Crystal record: CdHgZnS3 (C2)

The starting structure is that of HgS (P3_221), with 1/3 of the Hg replaced by Zn and 1/3 of the Hg replaced by Cd in one ordered arrangement.

r2SCAN: meta-GGA DFT (VASP), gave the structure
HSE06@PBE: hybrid DFT (GPAW), at the r2SCAN geometry
PBEsol: plane-wave DFT (VASP), relaxed for itself

Computing times, on virtual CPUs of a shared Intel Xeon server
Method | k-points | One run
r2SCAN (VASP) | 6×4×3 | not given
PBEsol (VASP) | 6×4×3 | not given
GLLB-SC (GPAW) | 6×4×3 | 3.6 min on 4 CPUs
HSE06@PBE (GPAW) | 3×2×2 | 5.5 min on 4 CPUs
One run is the wall time to compute the 12-atom cell from scratch, at fixed geometry with those k-points, plus any analysis of its bands, orbitals and charges, which differs between methods.

Spin-orbit coupling is left out of the properties listed below, though the crystal holds Hg. The formation energy's elemental references include the S8 molecule.

The crystal is monoclinic, C2 (No. 5), with a = 19.601 Å, b = 4.124 Å, c = 6.571 Å, β = 108.2°. Its sites are S 2a (0, 0.624, 0), 4c (0.3235, 0.351, 0.083), 2b (0, 0.147, 1/2), 4c (0.1750, 0.339, 0.421); Zn 4c (0.2516, 0.134, 0.748); Cd 4c (0.4121, 0.283, 0.588); Hg 4c (0.4129, 0.757, 0.080). Zn has 4 S at 2.36 to 2.40 Å; Cd has 4 S at 2.48 to 2.85 Å; Hg has 6 S at 2.43 to 3.25 Å.

Property | Method and value
Band gap (eV) | r2SCAN gives 1.20, HSE06@PBE gives 1.57, PBEsol gives 0.75
Formation energy (eV/atom) | r2SCAN gives −0.545, PBEsol gives −0.429
Volume per atom (Å³) | r2SCAN gives 21.03, PBEsol gives 20.32
Harmonic-mean electron mass (m_e) | r2SCAN gives 0.225, PBEsol gives 0.214
Harmonic-mean hole mass (m_e) | r2SCAN gives 0.70, PBEsol gives 0.65

In r2SCAN the gap is indirect; the valence edge is mainly S p.

At 0 K, the machine-learned potential PET-OMAD-S+D3(BJ) finds no imaginary vibration in a supercell of 48 atoms.